Relaxed structures: TiPtSn

In TiPtSn, every Ti atom was replaced by Zr or Hf. Each began in the structure of TiPtSn, and the atoms and the lattice relaxed within its symmetry.

TiPtSn (F-43m), relaxed in PBE:
{"group": "F-43m", "cell": {"a": 6.231}, "sites": [["Pt", "4c", 0.25, 0.25, 0.25], ["Sn", "4b", 0, 0, 0.5], ["Ti", "4a", 0, 0, 0]]}

ZrPtSn (F-43m), relaxed in PBE:
{"group": "F-43m", "cell": {"a": 6.411}, "sites": [["Pt", "4c", 0.25, 0.25, 0.25], ["Sn", "4b", 0, 0, 0.5], ["Zr", "4a", 0, 0, 0]]}

HfPtSn (F-43m), relaxed in PBE:
{"group": "F-43m", "cell": {"a": 6.387}, "sites": [["Hf", "4a", 0, 0, 0], ["Pt", "4c", 0.25, 0.25, 0.25], ["Sn", "4b", 0, 0, 0.5]]}

HfPtSn (F-43m), relaxed in r2SCAN:
{"group": "F-43m", "cell": {"a": 6.345}, "sites": [["Hf", "4a", 0, 0, 0], ["Pt", "4c", 0.25, 0.25, 0.25], ["Sn", "4b", 0, 0, 0.5]]}

HfPtSn (F-43m), held on the lattice of TiPtSn, relaxed in PBE:
{"group": "F-43m", "cell": {"a": 6.231}, "sites": [["Hf", "4a", 0, 0, 0], ["Pt", "4c", 0.25, 0.25, 0.25], ["Sn", "4b", 0, 0, 0.5]]}

HfPtSn (F-43m), held on the lattice of TiPtSn, relaxed in r2SCAN:
{"group": "F-43m", "cell": {"a": 6.188}, "sites": [["Hf", "4a", 0, 0, 0], ["Pt", "4c", 0.25, 0.25, 0.25], ["Sn", "4b", 0, 0, 0.5]]}
